Relaxed structures: S

Shear strain was applied to pure S between [010] and [001]. The strain is the decrease of the right angle between them, in hundredths of a radian. Only the atoms relaxed in the strained cells.

S (C2/c), relaxed in LDA (GPAW):
{"group": "C2/c", "cell": {"a": 5.174, "b": 7.311, "c": 4.905, "beta": 111.11}, "sites": [["S", "8f", 0.2051, 0.1444, 0.8305]]}

S (C2/c), +1.5% shear strain between [010] and [001], relaxed in HSE06+D3 (VASP):
{"group": "P-1", "cell": {"a": 4.915, "b": 4.944, "c": 5.394, "alpha": 106.06, "beta": 104.68, "gamma": 110.98}, "sites": [["S", "2i", 0.0421, 0.3558, 0.3407], ["S", "2i", 0.3578, 0.0421, 0.8435]]}

S (C2/c), +1.5% shear strain between [010] and [001], relaxed in rev-vdW-DF2 (VASP):
{"group": "P-1", "cell": {"a": 4.64, "b": 4.665, "c": 5.139, "alpha": 103.62, "beta": 102.25, "gamma": 109.76}, "sites": [["S", "2i", 0.054, 0.3482, 0.3316], ["S", "2i", 0.3503, 0.0534, 0.8338]]}

S (C2/c), +1.5% shear strain between [010] and [001], relaxed in r2SCAN+D3(BJ) (VASP):
{"group": "P-1", "cell": {"a": 4.657, "b": 4.684, "c": 5.243, "alpha": 104.55, "beta": 103.18, "gamma": 109.49}, "sites": [["S", "2i", 0.0504, 0.3495, 0.3356], ["S", "2i", 0.3522, 0.0502, 0.8375]]}

S (C2/c), +1.5% shear strain between [010] and [001], relaxed in LDA (GPAW):
{"group": "P-1", "cell": {"a": 4.467, "b": 4.491, "c": 4.906, "alpha": 102.69, "beta": 101.32, "gamma": 109.45}, "sites": [["S", "2i", 0.0614, 0.3494, 0.329], ["S", "2i", 0.3497, 0.06, 0.8321]]}

S (C2/c), +3% shear strain between [010] and [001], relaxed in HSE06+D3 (VASP):
{"group": "P-1", "cell": {"a": 4.9, "b": 4.959, "c": 5.395, "alpha": 106.74, "beta": 103.99, "gamma": 110.99}, "sites": [["S", "2i", 0.0421, 0.3551, 0.3391], ["S", "2i", 0.3585, 0.0421, 0.8449]]}

S (C2/c), +3% shear strain between [010] and [001], relaxed in rev-vdW-DF2 (VASP):
{"group": "P-1", "cell": {"a": 4.627, "b": 4.678, "c": 5.14, "alpha": 104.3, "beta": 101.56, "gamma": 109.76}, "sites": [["S", "2i", 0.0542, 0.3473, 0.3304], ["S", "2i", 0.3514, 0.053, 0.8348]]}

S (C2/c), +3% shear strain between [010] and [001], relaxed in r2SCAN+D3(BJ) (VASP):
{"group": "P-1", "cell": {"a": 4.644, "b": 4.698, "c": 5.243, "alpha": 105.23, "beta": 102.5, "gamma": 109.49}, "sites": [["S", "2i", 0.0505, 0.3481, 0.3346], ["S", "2i", 0.3537, 0.05, 0.8384]]}

S (C2/c), +3% shear strain between [010] and [001], relaxed in LDA (GPAW):
{"group": "P-1", "cell": {"a": 4.455, "b": 4.503, "c": 4.907, "alpha": 103.38, "beta": 100.64, "gamma": 109.45}, "sites": [["S", "2i", 0.0621, 0.3492, 0.3274], ["S", "2i", 0.35, 0.0593, 0.8335]]}

S (C2/c), +4.5% shear strain between [010] and [001], relaxed in HSE06+D3 (VASP):
{"group": "P-1", "cell": {"a": 4.885, "b": 4.975, "c": 5.395, "alpha": 107.42, "beta": 103.3, "gamma": 110.99}, "sites": [["S", "2i", 0.0421, 0.3542, 0.3377], ["S", "2i", 0.3595, 0.042, 0.8462]]}

S (C2/c), +4.5% shear strain between [010] and [001], relaxed in rev-vdW-DF2 (VASP):
{"group": "P-1", "cell": {"a": 4.615, "b": 4.692, "c": 5.14, "alpha": 104.98, "beta": 100.87, "gamma": 109.77}, "sites": [["S", "2i", 0.0545, 0.3463, 0.3292], ["S", "2i", 0.3525, 0.0526, 0.8357]]}

S (C2/c), +4.5% shear strain between [010] and [001], relaxed in r2SCAN+D3(BJ) (VASP):
{"group": "P-1", "cell": {"a": 4.631, "b": 4.711, "c": 5.244, "alpha": 105.9, "beta": 101.81, "gamma": 109.5}, "sites": [["S", "2i", 0.0506, 0.3468, 0.3335], ["S", "2i", 0.3552, 0.0498, 0.8392]]}

S (C2/c), +4.5% shear strain between [010] and [001], relaxed in LDA (GPAW):
{"group": "P-1", "cell": {"a": 4.444, "b": 4.515, "c": 4.908, "alpha": 104.06, "beta": 99.95, "gamma": 109.46}, "sites": [["S", "2i", 0.0627, 0.349, 0.3258], ["S", "2i", 0.3505, 0.0585, 0.8347]]}
